Crystal record: LaBi3In4O12 (Pm)

LaBi3In4O12 was derived from LaMnO3 (Pnma) by replacing Mn by In, then replacing 75% of the La by Bi in an ordered pattern.

How was it computed?
We optimised the atoms and lattice with plane-wave r2SCAN in VASP, keeping the symmetry. We then ran the hybrid HSE06@PBE (GPAW) on the result. For comparison we relaxed it with PBEsol (VASP).

Computing times, on virtual CPUs of a shared Intel Xeon server
Method | k-points | One run
r2SCAN (VASP) | 4×3×4 | not given
PBEsol (VASP) | 4×3×4 | not given
revTPSS (VASP) | 4×3×4 | not given
HSE06@PBE (GPAW) | 2×2×2 | 3.6 min on 8 CPUs
One run is the wall time to compute the 20-atom cell from scratch, at fixed geometry with those k-points, plus any analysis of its bands, orbitals and charges, which differs between methods.

Spin-orbit coupling is left out of the properties listed below, though the crystal holds Bi.

Where are the atoms?
The crystal is monoclinic, Pm (No. 6), with a = 5.634 Å, b = 8.179 Å, c = 6.026 Å, β = 90.7°. Its sites are O 1a (0.628, 0, 0.450), 1a (0.865, 0, 0.957), 1b (0.387, 1/2, 0.541), 1b (0.131, 1/2, 0.048), 2c (0.329, 0.194, 0.820), 2c (0.169, 0.193, 0.316), 2c (0.685, 0.317, 0.193), 2c (0.823, 0.300, 0.686); In 2c (0.498, 0.250, 0.501), 2c (0.998, 0.248, 0.996); Bi 1a (0.487, 0, 0.041), 1a (0.006, 0, 0.540), 1b (0.511, 1/2, 0.955); La 1b (0.980, 1/2, 0.444).

What does the calculation predict?
Band gap (eV): r2SCAN gives 3.28, HSE06@PBE gives 3.93, PBEsol gives 2.74
Formation energy (eV/atom): r2SCAN gives −1.883, PBEsol gives −1.749
Volume per atom (Å³): r2SCAN gives 13.88, PBEsol gives 13.74
Harmonic-mean electron mass (m_e): r2SCAN gives 0.987, PBEsol gives 0.973

In r2SCAN the gap is nearly direct; the valence edge is mainly O p; the conduction edge is mainly In s and Bi p.

What is known of its stability?
At 0 K, the machine-learned potential SevenNet-0 finds it unstable, with imaginary vibration at the zone centre (down to 53i cm⁻¹).